Relaxed structures: ZnO

One point defect at a time was put into ZnO: O vacancy (site 1 of 3); Zn vacancy (site 2 of 3); Zn vacancy (site 3 of 3). The perfect cell has 24 atoms. Its lattice was held, and the atoms relaxed.

ZnO (R3m), relaxed in r2SCAN+D3(BJ):
{"group": "R3m", "cell": {"a": 3.219, "c": 23.452}, "sites": [["O", "3a", 0, 0, 0.0839], ["O", "3a", 0, 0, 0.3062], ["O", "3a", 0, 0, 0.5283], ["Zn", "3a", 0, 0, 0], ["Zn", "3a", 0, 0, 0.2221], ["Zn", "3a", 0, 0, 0.4444]]}

A neutral O vacancy (site 1 of 3) in ZnO (R3m), 24-atom cell, relaxed in r2SCAN:
{"group": "R3m", "cell": {"a": 6.458, "c": 23.53}, "sites": [["O", "3a", 0, 0, 0.1943], ["O", "3a", 0, 0, 0.9701], ["O", "9b", 0.0018, 0.5009, 0.4158], ["O", "9b", 0.0021, 0.501, 0.9741], ["O", "9b", 0.0083, 0.5041, 0.1928], ["Zn", "3a", 0, 0, 0.0545], ["Zn", "3a", 0, 0, 0.2782], ["Zn", "3a", 0, 0, 0.4891], ["Zn", "9b", 0.0006, 0.5003, 0.5003], ["Zn", "9b", 0.0047, 0.5023, 0.2779], ["Zn", "9b", 0.0217, 0.5108, 0.0586]]}

A neutral O vacancy (site 1 of 3) in ZnO (R3m), 24-atom cell, relaxed in PBEsol:
{"group": "R3m", "cell": {"a": 6.449, "c": 23.53}, "sites": [["O", "3a", 0, 0, 0.0299], ["O", "3a", 0, 0, 0.8055], ["O", "9b", 0.1675, 0.335, 0.9175], ["O", "9b", 0.1676, 0.3353, 0.3591], ["O", "9b", 0.171, 0.3419, 0.1406], ["Zn", "3a", 0, 0, 0.5112], ["Zn", "3a", 0, 0, 0.7217], ["Zn", "3a", 0, 0, 0.9456], ["Zn", "9b", 0.1669, 0.3337, 0.8331], ["Zn", "9b", 0.169, 0.338, 0.0556], ["Zn", "9b", 0.1777, 0.3554, 0.2747]]}

A neutral O vacancy (site 1 of 3) in ZnO (R3m), 24-atom cell, relaxed in r2SCAN+D3(BJ):
{"group": "R3m", "cell": {"a": 6.437, "c": 23.452}, "sites": [["O", "3a", 0, 0, 0.1943], ["O", "3a", 0, 0, 0.97], ["O", "9b", 0.002, 0.501, 0.4157], ["O", "9b", 0.0022, 0.5011, 0.9742], ["O", "9b", 0.009, 0.5045, 0.1927], ["Zn", "3a", 0, 0, 0.0544], ["Zn", "3a", 0, 0, 0.2781], ["Zn", "3a", 0, 0, 0.4885], ["Zn", "9b", 0.0008, 0.5004, 0.5003], ["Zn", "9b", 0.0051, 0.5025, 0.2779], ["Zn", "9b", 0.0233, 0.5116, 0.0588]]}

A neutral Zn vacancy (site 2 of 3) in ZnO (R3m), 24-atom cell, spin-polarized, relaxed in r2SCAN:
{"group": "R3m", "cell": {"a": 6.458, "c": 23.53}, "sites": [["O", "3a", 0, 0, 0.1862], ["O", "3a", 0, 0, 0.4166], ["O", "3a", 0, 0, 0.972], ["O", "9b", 0.002, 0.501, 0.4162], ["O", "9b", 0.1672, 0.3344, 0.5272], ["O", "9b", 0.1797, 0.3593, 0.3066], ["Zn", "3a", 0, 0, 0.0569], ["Zn", "3a", 0, 0, 0.5009], ["Zn", "9b", 0.0023, 0.5011, 0.0548], ["Zn", "9b", 0.1675, 0.3351, 0.6111], ["Zn", "9b", 0.1677, 0.3355, 0.8341]]}

A neutral Zn vacancy (site 2 of 3) in ZnO (R3m), 24-atom cell, spin-polarized, relaxed in PBEsol:
{"group": "R3m", "cell": {"a": 6.449, "c": 23.53}, "sites": [["O", "3a", 0, 0, 0.0279], ["O", "3a", 0, 0, 0.5832], ["O", "3a", 0, 0, 0.8146], ["O", "9b", 0.0013, 0.5007, 0.8059], ["O", "9b", 0.0225, 0.5112, 0.0269], ["O", "9b", 0.168, 0.3359, 0.9171], ["Zn", "3a", 0, 0, 0.4991], ["Zn", "3a", 0, 0, 0.943], ["Zn", "9b", 0.0024, 0.5012, 0.4992], ["Zn", "9b", 0.1668, 0.3336, 0.0549], ["Zn", "9b", 0.1679, 0.3358, 0.2792]]}

A neutral Zn vacancy (site 2 of 3) in ZnO (R3m), 24-atom cell, spin-polarized, relaxed in r2SCAN+D3(BJ):
{"group": "R3m", "cell": {"a": 6.437, "c": 23.452}, "sites": [["O", "3a", 0, 0, 0.1869], ["O", "3a", 0, 0, 0.4166], ["O", "3a", 0, 0, 0.9721], ["O", "9b", 0.0021, 0.501, 0.4163], ["O", "9b", 0.1673, 0.3345, 0.5271], ["O", "9b", 0.1786, 0.3572, 0.3063], ["Zn", "3a", 0, 0, 0.0569], ["Zn", "3a", 0, 0, 0.5009], ["Zn", "9b", 0.0026, 0.5013, 0.0546], ["Zn", "9b", 0.1674, 0.3348, 0.6111], ["Zn", "9b", 0.168, 0.3359, 0.8342]]}

A neutral Zn vacancy (site 3 of 3) in ZnO (R3m), 24-atom cell, spin-polarized, relaxed in r2SCAN:
{"group": "R3m", "cell": {"a": 6.458, "c": 23.53}, "sites": [["O", "3a", 0, 0, 0.194], ["O", "3a", 0, 0, 0.4159], ["O", "3a", 0, 0, 0.9647], ["O", "9b", 0.0002, 0.5001, 0.9717], ["O", "9b", 0.001, 0.5005, 0.1943], ["O", "9b", 0.0249, 0.5125, 0.4177], ["Zn", "3a", 0, 0, 0.2781], ["Zn", "3a", 0, 0, 0.5003], ["Zn", "9b", 0.0007, 0.5004, 0.0555], ["Zn", "9b", 0.1675, 0.3349, 0.8325], ["Zn", "9b", 0.1676, 0.3351, 0.6123]]}

A neutral Zn vacancy (site 3 of 3) in ZnO (R3m), 24-atom cell, spin-polarized, relaxed in PBEsol:
{"group": "R3m", "cell": {"a": 6.449, "c": 23.53}, "sites": [["O", "3a", 0, 0, 0.0845], ["O", "3a", 0, 0, 0.3056], ["O", "3a", 0, 0, 0.5357], ["O", "9b", 0.0002, 0.5001, 0.5281], ["O", "9b", 0.1675, 0.3351, 0.6392], ["O", "9b", 0.178, 0.356, 0.4156], ["Zn", "3a", 0, 0, 0.0002], ["Zn", "3a", 0, 0, 0.2216], ["Zn", "9b", 0.0015, 0.5007, 0.0011], ["Zn", "9b", 0.0015, 0.5008, 0.4441], ["Zn", "9b", 0.003, 0.5015, 0.2211]]}

A neutral Zn vacancy (site 3 of 3) in ZnO (R3m), 24-atom cell, spin-polarized, relaxed in r2SCAN+D3(BJ):
{"group": "R3m", "cell": {"a": 6.437, "c": 23.452}, "sites": [["O", "3a", 0, 0, 0.4656], ["O", "3a", 0, 0, 0.6939], ["O", "3a", 0, 0, 0.9161], ["O", "9b", 0.0003, 0.5001, 0.4717], ["O", "9b", 0.0006, 0.5003, 0.6943], ["O", "9b", 0.0229, 0.5115, 0.9174], ["Zn", "3a", 0, 0, 0.0004], ["Zn", "3a", 0, 0, 0.7781], ["Zn", "9b", 0.0007, 0.5003, 0.5555], ["Zn", "9b", 0.1676, 0.3352, 0.3323], ["Zn", "9b", 0.1678, 0.3357, 0.1124]]}
